Computed properties of SrBeO2 (Cmcm)

SrBeO2 was derived from SrZnO2 (Pnma) by replacing Zn by Be.

r2SCAN: meta-GGA DFT (our DFT code), gave the structure
HSE06: hybrid DFT (our DFT code), at the r2SCAN geometry
PBE: plane-wave DFT (our DFT code), relaxed for itself

Computing times, on virtual CPUs of a shared Intel Xeon (Granite Rapids) server
Method | k-points | One run
r2SCAN (our DFT code) | 5×8×3 | 56 s on 1 CPU
r2SCAN (VASP) | 5×8×3 | not given
PBE (our DFT code) | 5×8×3 | 42 s on 1 CPU
r2SCAN+D4 (VASP) | 5×8×3 | not given
HSE06 (our DFT code) | 3×5×2 | 84 s on 4 CPUs
One run is the wall time to compute the 16-atom cell from scratch, at fixed geometry with those k-points, plus any analysis of its bands, orbitals and charges, which differs between methods.

A machine-learned potential finds that this structure, once disturbed, distorts and gains at least 54 meV per atom. The HSE06 k-mesh misses a band edge, which was reached by a step of 0.12 eV along the r2SCAN bands.

The crystal is orthorhombic (Cmcm). Its 16-atom cell in POSCAR format:
SrBeO2
1.0
5.2468 0 0
0 3.1217 0
0 0 10.8897
O Be Sr
8 4 4
Direct
0.75 0.25 0.5779
0.25 0.75 0.4221
0.25 0.25 0.9221
0.75 0.75 0.0779
0 0.25 0.25
0.5 0.75 0.75
0.5 0.25 0.25
0 0.75 0.75
0.25 0.75 0.8354
0.75 0.75 0.6646
0.75 0.25 0.1646
0.25 0.25 0.3354
0.75 0.25 0.8893
0.25 0.75 0.1107
0.25 0.25 0.6107
0.75 0.75 0.3893

At 0 K, PBE finds it unstable, with imaginary vibration at the zone centre (down to 155i cm⁻¹).

Property | Method and value
Band gap (eV) | r2SCAN gives 4.18, HSE06 gives 5.22, PBE gives 3.62
Formation energy (eV/atom) | r2SCAN gives −2.911, PBE gives −2.650
Volume per atom (Å³) | r2SCAN gives 11.15, PBE gives 11.41
Harmonic-mean electron mass (m_e) | r2SCAN gives 0.533, PBE gives 0.544
Harmonic-mean hole mass (m_e) | r2SCAN gives 1.37

In r2SCAN the valence edge is mainly O p; the conduction edge is mainly Sr d.